TaCr2Mo3N6 (P3m1)

This crystal was modelled from TaV2Mo3N6 (P3m1; itself made from MoN by substitution) by replacing V by Cr.

Method
Quantum ESPRESSO relaxed the cell in PBE, with GBRV 1.5 ultrasoft PBE pseudopotentials, cutoffs of 50 Ry for the orbitals and 400 Ry for the density, and Gaussian smearing of 0.1 eV. A copy was also relaxed with the machine-learned potential MACE-MPA-0.

Computing times, on virtual CPUs of a shared server
Method | k-points | One run
PBE (Quantum ESPRESSO) | 13×13×2 | 8.8 min on 8 CPUs
MACE-MPA-0 | n/a | under 1 s on 1 CPU
One run is the wall time to compute the 12-atom cell from scratch, at fixed geometry with those k-points, plus any analysis of its bands, orbitals and charges, which differs between methods.

A machine-learned potential finds that this structure, once disturbed, distorts and gains at least 6 meV per atom. The density of states is a broadened average over interpolated bands, and can be 20% or more from the value at the Fermi level itself. The spins were started parallel, and another order may lie lower.

Structure
The crystal is trigonal (P3m1). Its primitive cell in extended XYZ format, in Å:
12
Lattice="2.8345 0 0 -1.4172 2.4547 0 0 0 16.544" pbc="T T T"
N 1.417 0.818 1.579
N 0 1.636 4.087
N 1.417 0.818 6.965
N 0 1.636 9.453
N 1.417 0.818 12.321
N 0 1.636 15.196
Cr 0 0 2.875
Cr 0 0 8.223
Mo 0 0 5.543
Mo 0 0 10.885
Mo 0 0 13.74
Ta 0 0 0.125

Stability
At 0 K, MACE-MPA-0 finds no imaginary vibration in a supercell of 48 atoms.

Properties
Property | PBE | MACE-MPA-0
Formation energy (eV/atom) | −0.507 | −0.493
Spin moment per atom (μB) | 0.02 | n/a
Volume per atom (Å³) | 9.59 | 9.69
Bulk modulus (GPa) | n/a | 376
Density of states within 0.4 eV of E_F (states/eV per atom) | 0.59 | n/a

It has no band gap in PBE, and the states at the Fermi level are mainly Cr d and Mo d.